Crystal record: B3N2P (P63/mmc)

The starting structure is that of BN (P6_3/mmc), with 1/3 of the N replaced by P in one ordered arrangement.

rVV10: plane-wave DFT (Quantum ESPRESSO), gave the structure
LDA: plane-wave DFT (VASP), relaxed for itself

Computing times, on virtual CPUs of a shared Intel Xeon (Granite Rapids) server
Method | k-points | One run
rVV10 (Quantum ESPRESSO) | 10×10×1 | 2.3 min on 1 CPU
LDA (VASP) | 10×10×1 | not given
r2SCAN (our DFT code) | 10×10×1 | not given
One run is the wall time to compute the 12-atom cell from scratch, at fixed geometry with those k-points, plus any analysis of its bands, orbitals and charges, which differs between methods.

A machine-learned potential finds that this structure, once disturbed, distorts and gains at least 637 meV per atom. The formation energy's elemental references include orthorhombic P. The geometry comes from the rVV10 functional, which tends to make lattice constants too large, by up to about 3%.

{"space_group": "P63/mmc (No. 194)", "abc_angstrom": [2.809, 2.809, 20.434], "angles": [90, 90, 120], "sites": [["B", "4e", 0, 0, 0.082], ["B", "2b", 0, 0, 0.25], ["N", "4f", 0.6667, 0.3333, 0.0819], ["P", "2c", 0.3333, 0.6667, 0.25]]}

Property | Method and value
Band gap (eV) | rVV10 gives 0.00, LDA gives 0.14
Formation energy (eV/atom) | rVV10 gives −0.112
Volume per atom (Å³) | rVV10 gives 11.63, LDA gives 10.89

It has no band gap in rVV10.

At 0 K, rVV10 in our DFT code finds it unstable, with imaginary vibration at the zone centre (down to 370i cm⁻¹).